Relaxed structures: AuCuAl4

Films of AuCuAl4 with (100) faces were cut to different thicknesses. Each has the bulk's composition, and bare surfaces. The in-plane lattice was held at the bulk's, and all atoms relaxed.

The (100) surface of AuCuAl4 (I422), 6.1 Å film, relaxed in PBEsol (GPAW):
12
Lattice="6.1577 0 0 0 5.0577 0 0 0 17.9622" pbc="T T F"
Al 5.155 1.544 6.709
Al 1.003 3.513 6.709
Au 3.079 0 7.117
Cu 3.079 2.529 7.662
Al 1.095 1.145 8.39
Al 5.062 3.913 8.39
Al 4.174 1.384 9.573
Al 1.983 3.673 9.573
Cu 0 0 10.3
Au 0 2.529 10.845
Al 2.076 0.984 11.253
Al 4.082 4.073 11.253

The (100) surface of AuCuAl4 (I422), 9.2 Å film, relaxed in PBEsol (GPAW):
18
Lattice="6.1577 0 0 0 5.0577 0 0 0 21.037" pbc="T T F"
Al 5.155 1.5 6.859
Al 1.003 3.558 6.859
Au 3.079 0 7.337
Cu 3.079 2.529 7.676
Al 1.073 1.192 8.456
Al 5.084 3.866 8.456
Al 4.042 1.231 9.62
Al 2.115 3.827 9.62
Cu 0 0 10.519
Au 0 2.529 10.519
Al 2.115 1.231 11.417
Al 4.042 3.827 11.417
Al 5.084 1.192 12.581
Al 1.073 3.866 12.581
Cu 3.079 2.529 13.361
Au 3.079 0 13.7
Al 1.003 1.5 14.178
Al 5.155 3.558 14.178

The (100) surface of AuCuAl4 (I422), 12.3 Å film, relaxed in PBEsol (GPAW):
24
Lattice="6.1577 0 0 0 5.0577 0 0 0 24.1118" pbc="T T F"
Al 5.175 1.495 6.753
Al 0.983 3.563 6.753
Au 3.079 0 7.285
Cu 3.079 2.529 7.599
Al 1.048 1.21 8.47
Al 5.11 3.848 8.47
Al 4.07 1.241 9.537
Al 2.087 3.817 9.537
Cu 0 0 10.541
Au 0 2.529 10.613
Al 2.179 1.286 11.385
Al 3.979 3.772 11.385
Al 5.258 1.243 12.727
Al 0.9 3.815 12.727
Au 3.079 0 13.499
Cu 3.079 2.529 13.571
Al 0.991 1.288 14.575
Al 5.166 3.77 14.575
Al 4.127 1.319 15.642
Al 2.031 3.739 15.642
Cu 0 0 16.513
Au 0 2.529 16.827
Al 2.096 1.034 17.359
Al 4.062 4.024 17.359
